Relaxed structures: V3NiS6

In V3NiS6, every V atom was replaced by Al, Mn, Fe or Co. Each began in the structure of V3NiS6, and the atoms and the lattice relaxed within its symmetry.

V3NiS6 (R-3), spin-polarized, unstable to distortion according to a learned potential, relaxed in r2SCAN (VASP):
{"group": "R-3", "cell": {"a": 5.924, "c": 16.771}, "sites": [["Ni", "3a", 0, 0, 0], ["S", "18f", 0.0052, 0.6775, 0.0844], ["V", "3b", 0, 0, 0.5], ["V", "6c", 0, 0, 0.1768]]}

V3NiS6 (R-3), spin-polarized, unstable to distortion according to a learned potential, relaxed in PBEsol (Quantum ESPRESSO):
{"group": "R-3", "cell": {"a": 5.511, "c": 16.804}, "sites": [["Ni", "3a", 0, 0, 0], ["S", "18f", 0.0013, 0.3387, 0.0803], ["V", "3b", 0, 0, 0.5], ["V", "6c", 0, 0, 0.1687]]}

Al3NiS6 (R-3), spin-polarized, relaxed in PBEsol (Quantum ESPRESSO):
{"group": "R-3", "cell": {"a": 5.963, "c": 16.318}, "sites": [["Al", "3b", 0, 0, 0.5], ["Al", "6c", 0, 0, 0.1805], ["Ni", "3a", 0, 0, 0], ["S", "18f", 0.0131, 0.6932, 0.0854]]}

Mn3NiS6 (R-3), spin-polarized, relaxed in PBEsol (Quantum ESPRESSO):
{"group": "R-3", "cell": {"a": 5.671, "c": 16.115}, "sites": [["Mn", "3b", 0, 0, 0.5], ["Mn", "6c", 0, 0, 0.1713], ["Ni", "3a", 0, 0, 0], ["S", "18f", 0.0008, 0.6622, 0.7511]]}

Co3NiS6 (R-3), relaxed in PBEsol (Quantum ESPRESSO):
{"group": "R-3", "cell": {"a": 5.737, "c": 14.752}, "sites": [["Co", "3b", 0, 0, 0.5], ["Co", "6c", 0, 0, 0.1767], ["Ni", "3a", 0, 0, 0], ["S", "18f", 0.0037, 0.3427, 0.7561]]}

Al3NiS6 (R-3), held on the lattice of V3NiS6, spin-polarized, relaxed in r2SCAN (VASP):
{"group": "R-3", "cell": {"a": 5.832, "c": 16.68}, "sites": [["Al", "3b", 0, 0, 0.5], ["Al", "6c", 0, 0, 0.1782], ["Ni", "3a", 0, 0, 0], ["S", "18f", 0.009, 0.6559, 0.7524]]}

Al3NiS6 (R-3), held on the lattice of V3NiS6, spin-polarized, relaxed in PBEsol (Quantum ESPRESSO):
{"group": "R-3", "cell": {"a": 5.511, "c": 16.804}, "sites": [["Al", "3b", 0, 0, 0.5], ["Al", "6c", 0, 0, 0.1735], ["Ni", "3a", 0, 0, 0], ["S", "18f", 0.0019, 0.6585, 0.7481]]}
